Relaxed structures: AlCu

Biaxial strain was applied to AlCu in the (100) plane. Positive strain is tensile. The atoms and the rest of the lattice relaxed, so that the only stress is the imposed one.

AlCu (C2/m), -2.4% biaxial strain in the (100) plane, relaxed in PBE (VASP):
{"group": "C2/m", "cell": {"a": 12.132, "b": 4.003, "c": 6.76, "beta": 123.61}, "sites": [["Al", "2d", 0, 0.5, 0.5], ["Al", "4i", 0.1239, 0.5, 0.2348], ["Al", "4i", 0.1549, 0, 0.8526], ["Cu", "2a", 0, 0, 0], ["Cu", "4i", 0.1072, 0, 0.4442], ["Cu", "4i", 0.2392, 0.5, 0.7196]]}

AlCu (C2/m), -1.2% biaxial strain in the (100) plane, relaxed in PBE (VASP):
{"group": "C2/m", "cell": {"a": 12.107, "b": 4.052, "c": 6.843, "beta": 124.18}, "sites": [["Al", "2d", 0, 0.5, 0.5], ["Al", "4i", 0.1227, 0.5, 0.2367], ["Al", "4i", 0.1552, 0, 0.8514], ["Cu", "2a", 0, 0, 0], ["Cu", "4i", 0.1084, 0, 0.4454], ["Cu", "4i", 0.2407, 0.5, 0.7226]]}

AlCu (C2/m), +1.2% biaxial strain in the (100) plane, relaxed in PBE (VASP):
{"group": "C2/m", "cell": {"a": 12.099, "b": 4.15, "c": 7.01, "beta": 125.32}, "sites": [["Al", "2d", 0, 0.5, 0.5], ["Al", "4i", 0.1207, 0.5, 0.2396], ["Al", "4i", 0.1564, 0, 0.8499], ["Cu", "2a", 0, 0, 0], ["Cu", "4i", 0.1095, 0, 0.4468], ["Cu", "4i", 0.243, 0.5, 0.7266]]}
